Computed properties of Fe5Co6Al (Immm)

The starting structure is a calculated one from the Alexandria database (agm006116416).

The geometry is from PBEsol (420 eV cutoff) under symmetry constraints. Single-point runs followed with the hybrid HSE06. Values from the machine-learned potential PET-OMat-S and r2SCAN follow a separate relaxation.

Computing times, on virtual CPUs of a shared Intel Xeon server
Method | k-points | One run
PBEsol | 8×8×8 | 2.8 min on 4 CPUs
r2SCAN | 8×8×8 | 2.9 min on 2 CPUs
HSE06 | 8×8×8 | 3.1 min on 16 CPUs
HSEsol | 8×8×8 | 3.9 min on 16 CPUs
PET-OMat-S | n/a | under 1 s on 1 CPU
PBEsol+DMFT (w2dynamics) | 10×10×10 | not given
One run is the wall time to compute the 12-atom cell from scratch, at fixed geometry with those k-points, plus any analysis of its bands, orbitals and charges, which differs between methods. DMFT's k-points and times are for primitive cells, which can have fewer atoms, and one run covers its bands and all the iterations of its loop.

HSE06 tends to make a metal's bands too wide and its moments too large, so a GGA is often nearer to measurement. The density of states is a broadened average over interpolated bands, and can be 20% or more from the value at the Fermi level itself. The spins were started parallel, and another order may lie lower.

The crystal is orthorhombic (Immm). Its primitive cell in extended XYZ format, in Å:
12
Lattice="-3.9677 0 0 0 5.6121 0 1.9839 -2.8061 -5.9535" pbc="T T T"
Al 0 2.806 0
Fe 0 0 0
Fe -1.984 2.806 -1.974
Fe 0 0 -3.979
Fe 0 2.806 -3.965
Fe -1.984 0 -1.988
Co -1.984 4.236 0
Co -1.984 1.376 0
Co -1.984 -1.417 -3.947
Co 0 4.223 -2.006
Co -1.984 1.417 -3.947
Co 0 1.389 -2.006

At 0 K, PBEsol finds no imaginary vibration at the zone centre.

Formation energy (eV/atom): PBEsol gives −0.127, PET-OMat-S gives −0.152, r2SCAN gives −0.295
Spin moment per atom (μB): PBEsol gives 1.91, HSE06 gives 2.08, r2SCAN gives 2.07
Volume per atom (Å³): PBEsol gives 11.05, PET-OMat-S gives 11.56, r2SCAN gives 11.46
Bulk modulus (GPa): PBEsol gives 210, PET-OMat-S gives 182
Density of states within 0.4 eV of E_F (states/eV per atom): PBEsol gives 0.78, HSE06 gives 0.12, r2SCAN gives 0.27
Shear modulus (GPa): PBEsol gives 106, PET-OMat-S gives 86

It has no band gap in PBEsol, and the states at the Fermi level are mainly Fe d and Co d. It has none in HSE06 or HSEsol either. Dynamical mean-field theory (PBEsol+DMFT in w2dynamics; U = 7.3 eV and J = 0.88 eV on Co d; U = 6.6 eV and J = 0.82 eV on Fe d) describes the paramagnet at 600 K. Such results depend on U and J. The paramagnet is a bad metal, in which d electrons of Fe scatter too strongly to form quasiparticles, so it has no mass enhancement. It has unscreened d moments of up to 2.4 μB.